Computed properties of CaGa2S3Se (P1)

CaGa2S3Se was built from CdGa2S3Se (P1) by replacing Cd by Ca.

The geometry is from r2SCAN (500 eV cutoff). Values from the hybrid HSE06 and PBEsol follow a separate relaxation.

Computing times, on virtual CPUs of a shared Intel Xeon server
Method | k-points | One run
r2SCAN | 5×5×5 | 3.8 min on 2 CPUs
PBEsol | 5×5×5 | 2.2 min on 2 CPUs
r2SCAN+rVV10 | 5×5×5 | 2.6 min on 1 CPU
r2SCANh | 3×3×3 | 4.8 min on 1 CPU
HSE06 | 3×3×3 | 3.6 min on 1 CPU
One run is the wall time to compute the 7-atom cell from scratch, at fixed geometry with those k-points, plus any analysis of its bands, orbitals and charges, which differs between methods. Semilocal runs correct the energies, forces and stresses of r2SCANh and HSE06 for a coarse k-mesh, and a single run's time leaves them out.

The cell's proportions changed by 48% as it relaxed. The formation energy's elemental references include the S8 molecule. The HSE06 k-mesh is coarse, which can put its gap about 0.05 eV off.

The crystal is triclinic (P1). Its primitive cell in JSON:
{"lattice_angstrom": [[6.3092, 0.03, -0.0341], [-0.0751, 6.4277, -0.0053], [-3.1075, -3.1315, 4.2112]], "species": ["S", "S", "S", "Ga", "Ga", "Se", "Ca"], "fractional": [[0.142, 0.5854, 0.7018], [0.405, 0.4513, 0.2872], [0.8677, 0.8428, 0.2875], [0.2372, 0.7437, 0.4901], [0.4894, 0.5073, 0.9972], [0.5483, 0.1254, 0.6877], [0.0163, 0.0057, 0.0196]]}

At 0 K, r2SCAN finds no imaginary vibration at the zone centre, though the machine-learned potential SevenNet-l3i5 finds it unstable, with imaginary vibration in a supercell of 56 atoms (down to 37i cm⁻¹).

Band gap (eV): r2SCAN gives 3.41, HSE06 gives 3.95, PBEsol gives 2.72
Formation energy (eV/atom): r2SCAN gives −1.249, HSE06 gives −1.191, PBEsol gives −1.072
Volume per atom (Å³): r2SCAN gives 24.28, HSE06 gives 24.91, PBEsol gives 23.11
Mean static permittivity: r2SCAN gives 10.0, PBEsol gives 11.3

In r2SCAN the gap is direct; the valence edge is mainly S p and Se p.